Relaxed structures: Ba4Zr3O10

In Ba4Zr3O10, every Ba atom was replaced by Ca or Pb. Each began in the structure of Ba4Zr3O10, and the atoms and the lattice relaxed within its symmetry.

Ba4Zr3O10 (I4/mmm), relaxed in WC (Quantum ESPRESSO):
{"group": "I4/mmm", "cell": {"a": 4.189, "c": 30.117}, "sites": [["Ba", "4e", 0, 0, 0.2964], ["Ba", "4e", 0, 0, 0.4311], ["O", "4c", 0, 0.5, 0], ["O", "4e", 0, 0, 0.0696], ["O", "4e", 0, 0, 0.2092], ["O", "8g", 0, 0.5, 0.139], ["Zr", "2a", 0, 0, 0], ["Zr", "4e", 0, 0, 0.14]]}

Ba4Zr3O10 (I4/mmm), relaxed in HISS (our DFT code):
{"group": "I4/mmm", "cell": {"a": 4.18, "c": 30.101}, "sites": [["Ba", "4e", 0, 0, 0.2962], ["Ba", "4e", 0, 0, 0.4311], ["O", "4c", 0, 0.5, 0], ["O", "4e", 0, 0, 0.0694], ["O", "4e", 0, 0, 0.2086], ["O", "8g", 0, 0.5, 0.1389], ["Zr", "2a", 0, 0, 0], ["Zr", "4e", 0, 0, 0.1397]]}

Ba4Zr3O10 (I4/mmm), relaxed in vdW-DF-C09 (SIESTA):
{"group": "I4/mmm", "cell": {"a": 4.185, "c": 30.111}, "sites": [["Ba", "4e", 0, 0, 0.2966], ["Ba", "4e", 0, 0, 0.4311], ["O", "4c", 0, 0.5, 0], ["O", "4e", 0, 0, 0.0696], ["O", "4e", 0, 0, 0.2094], ["O", "8g", 0, 0.5, 0.1388], ["Zr", "2a", 0, 0, 0], ["Zr", "4e", 0, 0, 0.14]]}

Ca4Zr3O10 (I4/mmm), unstable to distortion according to a learned potential, relaxed in r2SCAN+rVV10 (our DFT code):
{"group": "I4/mmm", "cell": {"a": 4.1, "c": 28.264}, "sites": [["Ca", "4e", 0, 0, 0.2953], ["Ca", "4e", 0, 0, 0.4295], ["O", "4c", 0, 0.5, 0], ["O", "4e", 0, 0, 0.0725], ["O", "4e", 0, 0, 0.2186], ["O", "8g", 0, 0.5, 0.1444], ["Zr", "2a", 0, 0, 0], ["Zr", "4e", 0, 0, 0.1463]]}

Ca4Zr3O10 (I4/mmm), unstable to distortion according to a learned potential, relaxed in HISS (our DFT code):
{"group": "I4/mmm", "cell": {"a": 4.09, "c": 28.246}, "sites": [["Ca", "4e", 0, 0, 0.2949], ["Ca", "4e", 0, 0, 0.4295], ["O", "4c", 0, 0.5, 0], ["O", "4e", 0, 0, 0.0724], ["O", "4e", 0, 0, 0.2179], ["O", "8g", 0, 0.5, 0.1443], ["Zr", "2a", 0, 0, 0], ["Zr", "4e", 0, 0, 0.146]]}

Ca4Zr3O10 (I4/mmm), unstable to distortion according to a learned potential, relaxed in vdW-DF-C09 (SIESTA):
{"group": "I4/mmm", "cell": {"a": 4.094, "c": 28.248}, "sites": [["Ca", "4e", 0, 0, 0.2957], ["Ca", "4e", 0, 0, 0.4296], ["O", "4c", 0, 0.5, 0], ["O", "4e", 0, 0, 0.0725], ["O", "4e", 0, 0, 0.2186], ["O", "8g", 0, 0.5, 0.1439], ["Zr", "2a", 0, 0, 0], ["Zr", "4e", 0, 0, 0.1462]]}

Pb4Zr3O10 (I4/mmm), unstable to distortion according to a learned potential, relaxed in WC (Quantum ESPRESSO):
{"group": "I4/mmm", "cell": {"a": 4.143, "c": 29.215}, "sites": [["O", "4c", 0, 0.5, 0], ["O", "4e", 0, 0, 0.071], ["O", "4e", 0, 0, 0.2142], ["O", "8g", 0, 0.5, 0.1403], ["Pb", "4e", 0, 0, 0.2938], ["Pb", "4e", 0, 0, 0.4298], ["Zr", "2a", 0, 0, 0], ["Zr", "4e", 0, 0, 0.142]]}

Pb4Zr3O10 (I4/mmm), unstable to distortion according to a learned potential, relaxed in r2SCAN+rVV10 (our DFT code):
{"group": "I4/mmm", "cell": {"a": 4.145, "c": 29.271}, "sites": [["O", "4c", 0, 0.5, 0], ["O", "4e", 0, 0, 0.0709], ["O", "4e", 0, 0, 0.2142], ["O", "8g", 0, 0.5, 0.1402], ["Pb", "4e", 0, 0, 0.2934], ["Pb", "4e", 0, 0, 0.4297], ["Zr", "2a", 0, 0, 0], ["Zr", "4e", 0, 0, 0.1418]]}

Pb4Zr3O10 (I4/mmm), unstable to distortion according to a learned potential, relaxed in HISS (our DFT code):
{"group": "I4/mmm", "cell": {"a": 4.135, "c": 29.195}, "sites": [["O", "4c", 0, 0.5, 0], ["O", "4e", 0, 0, 0.0709], ["O", "4e", 0, 0, 0.2141], ["O", "8g", 0, 0.5, 0.1404], ["Pb", "4e", 0, 0, 0.293], ["Pb", "4e", 0, 0, 0.4296], ["Zr", "2a", 0, 0, 0], ["Zr", "4e", 0, 0, 0.1417]]}

Pb4Zr3O10 (I4/mmm), unstable to distortion according to a learned potential, relaxed in vdW-DF-C09 (SIESTA):
{"group": "I4/mmm", "cell": {"a": 4.141, "c": 29.333}, "sites": [["O", "4c", 0, 0.5, 0], ["O", "4e", 0, 0, 0.0707], ["O", "4e", 0, 0, 0.2135], ["O", "8g", 0, 0.5, 0.1397], ["Pb", "4e", 0, 0, 0.2946], ["Pb", "4e", 0, 0, 0.4301], ["Zr", "2a", 0, 0, 0], ["Zr", "4e", 0, 0, 0.1417]]}

Pb4Zr3O10 (I4/mmm), held on the lattice of Ba4Zr3O10, relaxed in PBEsol (our DFT code):
{"group": "I4/mmm", "cell": {"a": 4.18, "c": 30.004}, "sites": [["O", "4c", 0, 0.5, 0], ["O", "4e", 0, 0, 0.0706], ["O", "4e", 0, 0, 0.2128], ["O", "8g", 0, 0.5, 0.1402], ["Pb", "4e", 0, 0, 0.293], ["Pb", "4e", 0, 0, 0.4299], ["Zr", "2a", 0, 0, 0], ["Zr", "4e", 0, 0, 0.1412]]}

Pb4Zr3O10 (I4/mmm), held on the lattice of Ba4Zr3O10, relaxed in r2SCAN+rVV10 (our DFT code):
{"group": "I4/mmm", "cell": {"a": 4.192, "c": 30.16}, "sites": [["O", "4c", 0, 0.5, 0], ["O", "4e", 0, 0, 0.0705], ["O", "4e", 0, 0, 0.2128], ["O", "8g", 0, 0.5, 0.14], ["Pb", "4e", 0, 0, 0.2925], ["Pb", "4e", 0, 0, 0.4298], ["Zr", "2a", 0, 0, 0], ["Zr", "4e", 0, 0, 0.1409]]}

Pb4Zr3O10 (I4/mmm), held on the lattice of Ba4Zr3O10, relaxed in HISS (our DFT code):
{"group": "I4/mmm", "cell": {"a": 4.181, "c": 30.101}, "sites": [["O", "4c", 0, 0.5, 0], ["O", "4e", 0, 0, 0.0705], ["O", "4e", 0, 0, 0.2127], ["O", "8g", 0, 0.5, 0.1401], ["Pb", "4e", 0, 0, 0.2922], ["Pb", "4e", 0, 0, 0.4297], ["Zr", "2a", 0, 0, 0], ["Zr", "4e", 0, 0, 0.1409]]}

Pb4Zr3O10 (I4/mmm), held on the lattice of Ba4Zr3O10, relaxed in vdW-DF-C09 (SIESTA):
{"group": "I4/mmm", "cell": {"a": 4.185, "c": 30.112}, "sites": [["O", "4c", 0, 0.5, 0], ["O", "4e", 0, 0, 0.0704], ["O", "4e", 0, 0, 0.2121], ["O", "8g", 0, 0.5, 0.1398], ["Pb", "4e", 0, 0, 0.2941], ["Pb", "4e", 0, 0, 0.4302], ["Zr", "2a", 0, 0, 0], ["Zr", "4e", 0, 0, 0.141]]}
